Computed properties of Cs2K2Mg4SbP3 (I4mm)

Cs2K2Mg4SbP3 was derived from CsKMg2Sb2 (P4mm) by replacing 75% of the Sb by As in an ordered pattern, then replacing As by P.

Our DFT code relaxed the cell in HSE06, with our DFT code's soft PAW datasets, plane waves to 420 eV, Gaussian smearing of 0.02 eV. That geometry also served for G0W0@r2SCAN (VASP). A copy was also relaxed with r2SCAN (our DFT code).

Computing times, on virtual CPUs of a shared AMD EPYC server
Method | k-points | One run
HSE06 (our DFT code) | 4×4×4 | 60 s on 4 CPUs
r2SCAN (our DFT code) | 4×4×4 | 56 s on 1 CPU
MS2 (GPAW) | 4×4×4 | not given
mTASK (VASP) | 4×4×4 | not given
r2SCANh (VASP) | 3×3×3 | not given
G0W0@r2SCAN (VASP) | 2×2×2 | not given
evGW0@PBEsol (VASP) | 2×2×2 | not given
One run is the wall time to compute the 12-atom cell from scratch, at fixed geometry with those k-points, plus any analysis of its bands, orbitals and charges, which differs between methods. Semilocal runs correct the energies, forces and stresses of r2SCANh (VASP) for a coarse k-mesh, and a single run's time leaves them out.

The G0W0@r2SCAN gap is rough, as its basis and k-mesh aren't fully converged. Spin-orbit coupling is left out of the properties listed below, though the crystal holds Sb. The formation energy's elemental references include orthorhombic P.

Tetragonal, I4mm (No. 107), with a = 6.491 Å, c = 16.857 Å
Mg 8c (0.242, 0.242, 0.3141)
K 2a (0, 0, 0.1531), 2a (0, 0, 0.6611)
P 4b (0, 1/2, 0.2317), 2a (0, 0, 0.3945)
Sb 2a (0, 0, 0.9103)
Cs 4b (0, 1/2, 0.0043)

Property | HSE06 | G0W0@r2SCAN | r2SCAN
Band gap (eV) | 1.85 | 2.23 | 1.66
Formation energy (eV/atom) | −0.680 | n/a | −0.751
Volume per atom (Å³) | 29.59 | n/a | 29.52
Harmonic-mean electron mass (m_e) | n/a | n/a | 0.238
Harmonic-mean hole mass (m_e) | n/a | n/a | 0.71

In HSE06 the gap is indirect. The self-consistent evGW0@PBEsol in the program VASP gives a band gap of 1.95 eV. mTASK in the program VASP disagrees on the harmonic-mean electron mass, giving 0.445 m_e. LDA in the program VASP disagrees on the volume per atom, giving 27.42 Å³.

At 0 K, HSE06 finds no imaginary vibration at the zone centre.